Relaxed structures: Li4SiGeO6

A uniaxial stress strained Li4SiGeO6 along [001]. Positive strain is tensile. Indices refer to the conventional cell of the ordered crystal (Cm). The atoms and the rest of the lattice relaxed, so that the only stress is the imposed one.

Li4SiGeO6 (Cm), relaxed in vdW-DF2 (SIESTA):
{"group": "Cm", "cell": {"a": 5.558, "b": 9.68, "c": 4.922, "beta": 90.22}, "sites": [["Ge", "2a", 0.1743, 0, 0.4997], ["Li", "4b", 0.16, 0.3299, 0.4867], ["Li", "4b", 0.3454, 0.1779, 0.9905], ["O", "2a", 0.117, 0, 0.1194], ["O", "2a", 0.3597, 0.5, 0.6472], ["O", "4b", 0.1889, 0.3558, 0.0864], ["O", "4b", 0.3194, 0.1571, 0.5862], ["Si", "2a", 0.3217, 0.5, 0.9979]]}

Li4SiGeO6 (Cm), -2.4% uniaxial strain along [001], relaxed in PBEsol (VASP):
{"group": "Cm", "cell": {"a": 5.465, "b": 9.567, "c": 4.645, "beta": 90.16}, "sites": [["Ge", "2a", 0.1754, 0, 0.4991], ["Li", "4b", 0.1596, 0.3289, 0.4957], ["Li", "4b", 0.3459, 0.1787, 0.999], ["O", "2a", 0.1162, 0, 0.1133], ["O", "2a", 0.3633, 0.5, 0.635], ["O", "4b", 0.1887, 0.3564, 0.0833], ["O", "4b", 0.3174, 0.155, 0.5826], ["Si", "2a", 0.3219, 0.5, 0.9955]]}

Li4SiGeO6 (Cm), -2.4% uniaxial strain along [001], relaxed in vdW-DF2 (SIESTA):
{"group": "Cm", "cell": {"a": 5.596, "b": 9.741, "c": 4.803, "beta": 90.19}, "sites": [["Ge", "2a", 0.1755, 0, 0.5005], ["Li", "4b", 0.16, 0.3296, 0.4922], ["Li", "4b", 0.3459, 0.1787, 0.9961], ["O", "2a", 0.1157, 0, 0.1136], ["O", "2a", 0.3599, 0.5, 0.6397], ["O", "4b", 0.1888, 0.3563, 0.0843], ["O", "4b", 0.3194, 0.1568, 0.5838], ["Si", "2a", 0.3207, 0.5, 0.9973]]}

Li4SiGeO6 (Cm), -1.2% uniaxial strain along [001], relaxed in PBEsol (VASP):
{"group": "Cm", "cell": {"a": 5.444, "b": 9.535, "c": 4.702, "beta": 90.17}, "sites": [["Ge", "2a", 0.1748, 0, 0.4985], ["Li", "4b", 0.1597, 0.329, 0.4926], ["Li", "4b", 0.3457, 0.1784, 0.9956], ["O", "2a", 0.1168, 0, 0.1167], ["O", "2a", 0.3632, 0.5, 0.6392], ["O", "4b", 0.1887, 0.3561, 0.0845], ["O", "4b", 0.3175, 0.1552, 0.584], ["Si", "2a", 0.3223, 0.5, 0.9959]]}

Li4SiGeO6 (Cm), -1.2% uniaxial strain along [001], relaxed in vdW-DF2 (SIESTA):
{"group": "Cm", "cell": {"a": 5.576, "b": 9.709, "c": 4.862, "beta": 90.21}, "sites": [["Ge", "2a", 0.1749, 0, 0.5001], ["Li", "4b", 0.16, 0.3298, 0.4893], ["Li", "4b", 0.3456, 0.1783, 0.9931], ["O", "2a", 0.1165, 0, 0.1166], ["O", "2a", 0.3597, 0.5, 0.6435], ["O", "4b", 0.1889, 0.3561, 0.0855], ["O", "4b", 0.3194, 0.157, 0.5852], ["Si", "2a", 0.3212, 0.5, 0.9976]]}

Li4SiGeO6 (Cm), +1.2% uniaxial strain along [001], relaxed in PBEsol (VASP):
{"group": "Cm", "cell": {"a": 5.407, "b": 9.477, "c": 4.816, "beta": 90.19}, "sites": [["Ge", "2a", 0.1736, 0, 0.4981], ["Li", "4b", 0.1596, 0.3292, 0.487], ["Li", "4b", 0.3453, 0.1778, 0.9895], ["O", "2a", 0.1174, 0, 0.1235], ["O", "2a", 0.3635, 0.5, 0.6473], ["O", "4b", 0.1886, 0.3557, 0.0864], ["O", "4b", 0.3175, 0.1555, 0.5862], ["Si", "2a", 0.3233, 0.5, 0.9968]]}

Li4SiGeO6 (Cm), +1.2% uniaxial strain along [001], relaxed in vdW-DF2 (SIESTA):
{"group": "Cm", "cell": {"a": 5.543, "b": 9.655, "c": 4.981, "beta": 90.23}, "sites": [["Ge", "2a", 0.1737, 0, 0.4996], ["Li", "4b", 0.1598, 0.3299, 0.4843], ["Li", "4b", 0.3453, 0.1776, 0.988], ["O", "2a", 0.1175, 0, 0.1223], ["O", "2a", 0.3598, 0.5, 0.6508], ["O", "4b", 0.1889, 0.3556, 0.0871], ["O", "4b", 0.3194, 0.1573, 0.5869], ["Si", "2a", 0.3222, 0.5, 0.9984]]}

Li4SiGeO6 (Cm), +2.4% uniaxial strain along [001], relaxed in PBEsol (VASP):
{"group": "Cm", "cell": {"a": 5.391, "b": 9.451, "c": 4.873, "beta": 90.2}, "sites": [["Ge", "2a", 0.173, 0, 0.4981], ["Li", "4b", 0.1596, 0.3293, 0.4845], ["Li", "4b", 0.3452, 0.1776, 0.9867], ["O", "2a", 0.1176, 0, 0.1269], ["O", "2a", 0.3639, 0.5, 0.6513], ["O", "4b", 0.1885, 0.3554, 0.087], ["O", "4b", 0.3176, 0.1557, 0.5869], ["Si", "2a", 0.3238, 0.5, 0.9974]]}

Li4SiGeO6 (Cm), +2.4% uniaxial strain along [001], relaxed in vdW-DF2 (SIESTA):
{"group": "Cm", "cell": {"a": 5.528, "b": 9.631, "c": 5.04, "beta": 90.24}, "sites": [["Ge", "2a", 0.1731, 0, 0.4995], ["Li", "4b", 0.1597, 0.33, 0.4824], ["Li", "4b", 0.3452, 0.1773, 0.9857], ["O", "2a", 0.1179, 0, 0.125], ["O", "2a", 0.36, 0.5, 0.6543], ["O", "4b", 0.1888, 0.3554, 0.0875], ["O", "4b", 0.3194, 0.1574, 0.5875], ["Si", "2a", 0.3228, 0.5, 0.9988]]}

Li4SiGeO6 (Cm), +2.4% uniaxial strain along [001], other dimensions held, relaxed in PBEsol (VASP):
{"group": "Cm", "cell": {"a": 5.425, "b": 9.505, "c": 4.873, "beta": 90.18}, "sites": [["Ge", "2a", 0.1726, 0, 0.4986], ["Li", "4b", 0.159, 0.329, 0.4848], ["Li", "4b", 0.3462, 0.1781, 0.9869], ["O", "2a", 0.1161, 0, 0.1277], ["O", "2a", 0.365, 0.5, 0.6517], ["O", "4b", 0.1891, 0.356, 0.0863], ["O", "4b", 0.3168, 0.1551, 0.5861], ["Si", "2a", 0.3241, 0.5, 0.9978]]}

Li4SiGeO6 (Cm), +2.4% uniaxial strain along [001], other dimensions held, relaxed in vdW-DF2 (SIESTA):
{"group": "Cm", "cell": {"a": 5.558, "b": 9.68, "c": 5.04, "beta": 90.22}, "sites": [["Ge", "2a", 0.1728, 0, 0.4999], ["Li", "4b", 0.1592, 0.3298, 0.4828], ["Li", "4b", 0.3458, 0.1776, 0.9861], ["O", "2a", 0.1168, 0, 0.1254], ["O", "2a", 0.361, 0.5, 0.6545], ["O", "4b", 0.1895, 0.3558, 0.0868], ["O", "4b", 0.3188, 0.157, 0.5868], ["Si", "2a", 0.3231, 0.5, 0.999]]}
